Monoclinic Ru2NiPt3Al6 from first principles

This crystal was derived from RuNi2Al3 (Cmmm; itself made from NiAl by substitution) by replacing 75% of the Ni by Pt in an ordered pattern.

We optimised the atoms and lattice with plane-wave r2SCAN in VASP, keeping the symmetry. For comparison we relaxed it with the machine-learned potential PET-OMat-S.

Computing times, on virtual CPUs of a shared Intel Xeon server
Method | k-points | One run
r2SCAN (VASP) | 7×7×5 | 2.9 min on 8 CPUs
SCAN (VASP) | 7×7×5 | 6.2 min on 4 CPUs
PET-OMat-S | n/a | under 1 s on 1 CPU
One run is the wall time to compute the 12-atom cell from scratch, at fixed geometry with those k-points, plus any analysis of its bands, orbitals and charges, which differs between methods.

The properties listed below are for a state with no moment on Ni. The density of states is a broadened average over interpolated bands, and can be 20% or more from the value at the Fermi level itself.

Formation energy (eV/atom): r2SCAN gives −0.934, PET-OMat-S gives −0.855
Volume per atom (Å³): r2SCAN gives 13.49, PET-OMat-S gives 13.81
Bulk modulus (GPa): PET-OMat-S gives 185
Density of states within 0.4 eV of E_F (states/eV per atom): r2SCAN gives 0.34

It has no band gap in r2SCAN, and the states at the Fermi level are mainly Ru d, Pt d and Ni d.

At 0 K, PET-OMat-S finds no imaginary vibration in a supercell of 48 atoms. Its r2SCAN energy of mixing from RuNi2Al3 and RuPt2Al3 in the Cmmm structure is +4 meV/atom.

Monoclinic, Cm (No. 8), with a = 8.234 Å, b = 6.349 Å, c = 6.524 Å, β = 108.4°
Al 4b (0.082, 0.253, 0.330), 4b (0.419, 0.250, 0.675), 4b (0.248, 0.258, 0.993)
Pt 2a (0.337, 0, 0.340), 2a (0.833, 0, 0.341), 2a (0.165, 0, 0.662)
Ni 2a (0.666, 0, 0.661)
Ru 2a (0.001, 0, 0.000), 2a (0.499, 0, 0.000)